TiPt3Se6Te2 (P3m1)

This crystal was modelled from HfPt3Se6Te2 (P3m1; itself made from PtSe2 by substitution) by replacing Hf by Ti.

Method
The geometry is from r2SCAN+D3(BJ) (VASP, 450 eV cutoff) under symmetry constraints. Values from rev-vdW-DF2 (VASP) follow a separate relaxation.

Computing times, on virtual CPUs of a shared Intel Xeon server
Method | k-points | One run
r2SCAN+D3(BJ) (VASP) | 9×9×2 | not given
rev-vdW-DF2 (VASP) | 9×9×2 | not given
SCAN+rVV10 (VASP) | 9×9×2 | not given
HSE12 (VASP) | 5×5×1 | not given
PBEsol+DMFT (w2dynamics) | 10×10×2 | 13 min on 8 CPUs
One run is the wall time to compute the 12-atom cell from scratch, at fixed geometry with those k-points, plus any analysis of its bands, orbitals and charges, which differs between methods. DMFT's k-points and times are for primitive cells, which can have fewer atoms, and one run covers its bands and all the iterations of its loop.

The density of states is a broadened average over interpolated bands, and can be 20% or more from the value at the Fermi level itself. The spins were started parallel, and another order may lie lower. A review of the runs doubts the spin moment per atom from HSE12 (VASP), as the k-mesh, or the interpolation on it, may be too coarse.

Properties
Property | Method and value
Formation energy (eV/atom) | r2SCAN+D3(BJ) gives −0.622, rev-vdW-DF2 gives −0.531
Spin moment per atom (μB) | r2SCAN+D3(BJ) gives 0.01, rev-vdW-DF2 gives 0.01
Volume per atom (Å³) | r2SCAN+D3(BJ) gives 22.41, rev-vdW-DF2 gives 22.28
Density of states within 0.4 eV of E_F (states/eV per atom) | r2SCAN+D3(BJ) gives 0.32, rev-vdW-DF2 gives 0.45

It has no band gap in r2SCAN+D3(BJ), and the states at the Fermi level are mainly Ti d and Se p. The hybrid HSE06+D3(BJ) in the program VASP has no result, as it failed a test of convergence. Dynamical mean-field theory (PBEsol+DMFT in w2dynamics; U = 3.7 eV and J = 0.57 eV on Ti d; a static U of 3 eV on Se p and 2 eV on Te p) describes the paramagnet at 600 K. Such results depend on U and J, and some true Mott insulators stay metals. The paramagnet is a Fermi liquid. It has a mass enhancement of 1.2 and no large unscreened d moment.

Structure
The crystal is trigonal (P3m1). Its primitive cell in POSCAR format:
TiPt3Se6Te2
1.0
3.7796 0 0
-1.8898 3.2733 0
0 0 21.7397
Se Te Ti Pt
6 2 1 3
Direct
0.6667 0.3333 0.1837
0.3333 0.6667 0.0569
0.3333 0.6667 0.3148
0.6667 0.3333 0.6866
0.3333 0.6667 0.5742
0.3333 0.6667 0.8035
0.6667 0.3333 0.4469
0.6667 0.3333 0.9299
0 0 0.2486
0 0 0.996
0 0 0.5138
0 0 0.7451